Relaxed structures: RbTaF6

A uniaxial stress strained RbTaF6 along [001]. Positive strain is tensile. Indices refer to the conventional cell of the ordered crystal (Fm-3m). The atoms and the rest of the lattice relaxed, so that the only stress is the imposed one.

RbTaF6 (Fm-3m), relaxed in SG4 (VASP):
{"group": "Fm-3m", "cell": {"a": 9.479}, "sites": [["F", "24e", 0, 0, 0.2981], ["Rb", "4a", 0, 0, 0], ["Ta", "4b", 0, 0, 0.5]]}

RbTaF6 (Fm-3m), relaxed in r2SCAN+D3(BJ)-ATM (our DFT code):
{"group": "Fm-3m", "cell": {"a": 9.399}, "sites": [["F", "24e", 0, 0, 0.2972], ["Rb", "4a", 0, 0, 0], ["Ta", "4b", 0, 0, 0.5]]}

RbTaF6 (Fm-3m), relaxed in WC (SIESTA):
{"group": "Fm-3m", "cell": {"a": 9.364}, "sites": [["F", "24e", 0, 0, 0.2963], ["Rb", "4a", 0, 0, 0], ["Ta", "4b", 0, 0, 0.5]]}

RbTaF6 (Fm-3m), -1% uniaxial strain along [001], relaxed in r2SCAN (our DFT code):
{"group": "I4/mmm", "cell": {"a": 6.678, "c": 9.344}, "sites": [["F", "4e", 0, 0, 0.2961], ["F", "8h", 0.2019, 0.2019, 0.5], ["Rb", "2a", 0, 0, 0], ["Ta", "2b", 0, 0, 0.5]]}

RbTaF6 (Fm-3m), -1% uniaxial strain along [001], relaxed in PBEsol (our DFT code):
{"group": "I4/mmm", "cell": {"a": 6.665, "c": 9.325}, "sites": [["F", "4e", 0, 0, 0.2954], ["F", "8h", 0.2024, 0.2024, 0.5], ["Rb", "2a", 0, 0, 0], ["Ta", "2b", 0, 0, 0.5]]}

RbTaF6 (Fm-3m), -1% uniaxial strain along [001], relaxed in SG4 (VASP):
{"group": "I4/mmm", "cell": {"a": 6.708, "c": 9.384}, "sites": [["F", "4e", 0, 0, 0.2961], ["F", "8h", 0.2017, 0.2017, 0.5], ["Rb", "2a", 0, 0, 0], ["Ta", "2b", 0, 0, 0.5]]}

RbTaF6 (Fm-3m), -1% uniaxial strain along [001], relaxed in r2SCAN+D3(BJ)-ATM (our DFT code):
{"group": "I4/mmm", "cell": {"a": 6.65, "c": 9.305}, "sites": [["F", "4e", 0, 0, 0.2953], ["F", "8h", 0.2027, 0.2027, 0.5], ["Rb", "2a", 0, 0, 0], ["Ta", "2b", 0, 0, 0.5]]}

RbTaF6 (Fm-3m), -1% uniaxial strain along [001], relaxed in WC (SIESTA):
{"group": "I4/mmm", "cell": {"a": 6.627, "c": 9.27}, "sites": [["F", "4e", 0, 0, 0.2944], ["F", "8h", 0.2035, 0.2035, 0.5], ["Rb", "2a", 0, 0, 0], ["Ta", "2b", 0, 0, 0.5]]}

RbTaF6 (Fm-3m), +1% uniaxial strain along [001], relaxed in r2SCAN (our DFT code):
{"group": "I4/mmm", "cell": {"a": 6.67, "c": 9.533}, "sites": [["F", "4e", 0, 0, 0.2999], ["F", "8h", 0.2022, 0.2022, 0.5], ["Rb", "2a", 0, 0, 0], ["Ta", "2b", 0, 0, 0.5]]}

RbTaF6 (Fm-3m), +1% uniaxial strain along [001], relaxed in PBEsol (our DFT code):
{"group": "I4/mmm", "cell": {"a": 6.656, "c": 9.513}, "sites": [["F", "4e", 0, 0, 0.2993], ["F", "8h", 0.2028, 0.2028, 0.5], ["Rb", "2a", 0, 0, 0], ["Ta", "2b", 0, 0, 0.5]]}

RbTaF6 (Fm-3m), +1% uniaxial strain along [001], relaxed in SG4 (VASP):
{"group": "I4/mmm", "cell": {"a": 6.697, "c": 9.574}, "sites": [["F", "4e", 0, 0, 0.3], ["F", "8h", 0.2021, 0.2021, 0.5], ["Rb", "2a", 0, 0, 0], ["Ta", "2b", 0, 0, 0.5]]}

RbTaF6 (Fm-3m), +1% uniaxial strain along [001], relaxed in r2SCAN+D3(BJ)-ATM (our DFT code):
{"group": "I4/mmm", "cell": {"a": 6.643, "c": 9.493}, "sites": [["F", "4e", 0, 0, 0.2991], ["F", "8h", 0.2029, 0.2029, 0.5], ["Rb", "2a", 0, 0, 0], ["Ta", "2b", 0, 0, 0.5]]}

RbTaF6 (Fm-3m), +1% uniaxial strain along [001], relaxed in WC (SIESTA):
{"group": "I4/mmm", "cell": {"a": 6.619, "c": 9.457}, "sites": [["F", "4e", 0, 0, 0.2983], ["F", "8h", 0.2038, 0.2038, 0.5], ["Rb", "2a", 0, 0, 0], ["Ta", "2b", 0, 0, 0.5]]}

RbTaF6 (Fm-3m), +2% uniaxial strain along [001], relaxed in r2SCAN (our DFT code):
{"group": "I4/mmm", "cell": {"a": 6.667, "c": 9.627}, "sites": [["F", "4e", 0, 0, 0.3018], ["F", "8h", 0.2023, 0.2023, 0.5], ["Rb", "2a", 0, 0, 0], ["Ta", "2b", 0, 0, 0.5]]}

RbTaF6 (Fm-3m), +2% uniaxial strain along [001], relaxed in PBEsol (our DFT code):
{"group": "I4/mmm", "cell": {"a": 6.651, "c": 9.608}, "sites": [["F", "4e", 0, 0, 0.3012], ["F", "8h", 0.203, 0.203, 0.5], ["Rb", "2a", 0, 0, 0], ["Ta", "2b", 0, 0, 0.5]]}

RbTaF6 (Fm-3m), +2% uniaxial strain along [001], relaxed in SG4 (VASP):
{"group": "I4/mmm", "cell": {"a": 6.692, "c": 9.668}, "sites": [["F", "4e", 0, 0, 0.3019], ["F", "8h", 0.2023, 0.2023, 0.5], ["Rb", "2a", 0, 0, 0], ["Ta", "2b", 0, 0, 0.5]]}

RbTaF6 (Fm-3m), +2% uniaxial strain along [001], relaxed in r2SCAN+D3(BJ)-ATM (our DFT code):
{"group": "I4/mmm", "cell": {"a": 6.64, "c": 9.587}, "sites": [["F", "4e", 0, 0, 0.301], ["F", "8h", 0.203, 0.203, 0.5], ["Rb", "2a", 0, 0, 0], ["Ta", "2b", 0, 0, 0.5]]}

RbTaF6 (Fm-3m), +2% uniaxial strain along [001], relaxed in WC (SIESTA):
{"group": "I4/mmm", "cell": {"a": 6.615, "c": 9.551}, "sites": [["F", "4e", 0, 0, 0.3002], ["F", "8h", 0.2039, 0.2039, 0.5], ["Rb", "2a", 0, 0, 0], ["Ta", "2b", 0, 0, 0.5]]}

RbTaF6 (Fm-3m), +2% uniaxial strain along [001], other dimensions held, relaxed in r2SCAN (our DFT code):
{"group": "I4/mmm", "cell": {"a": 6.674, "c": 9.627}, "sites": [["F", "4e", 0, 0, 0.3018], ["F", "8h", 0.2021, 0.2021, 0.5], ["Rb", "2a", 0, 0, 0], ["Ta", "2b", 0, 0, 0.5]]}

RbTaF6 (Fm-3m), +2% uniaxial strain along [001], other dimensions held, relaxed in PBEsol (our DFT code):
{"group": "I4/mmm", "cell": {"a": 6.66, "c": 9.608}, "sites": [["F", "4e", 0, 0, 0.3012], ["F", "8h", 0.2027, 0.2027, 0.5], ["Rb", "2a", 0, 0, 0], ["Ta", "2b", 0, 0, 0.5]]}

RbTaF6 (Fm-3m), +2% uniaxial strain along [001], other dimensions held, relaxed in SG4 (VASP):
{"group": "I4/mmm", "cell": {"a": 6.703, "c": 9.668}, "sites": [["F", "4e", 0, 0, 0.3019], ["F", "8h", 0.202, 0.202, 0.5], ["Rb", "2a", 0, 0, 0], ["Ta", "2b", 0, 0, 0.5]]}

RbTaF6 (Fm-3m), +2% uniaxial strain along [001], other dimensions held, relaxed in r2SCAN+D3(BJ)-ATM (our DFT code):
{"group": "I4/mmm", "cell": {"a": 6.646, "c": 9.587}, "sites": [["F", "4e", 0, 0, 0.301], ["F", "8h", 0.2029, 0.2029, 0.5], ["Rb", "2a", 0, 0, 0], ["Ta", "2b", 0, 0, 0.5]]}

RbTaF6 (Fm-3m), +2% uniaxial strain along [001], other dimensions held, relaxed in WC (SIESTA):
{"group": "I4/mmm", "cell": {"a": 6.621, "c": 9.551}, "sites": [["F", "4e", 0, 0, 0.3002], ["F", "8h", 0.2037, 0.2037, 0.5], ["Rb", "2a", 0, 0, 0], ["Ta", "2b", 0, 0, 0.5]]}
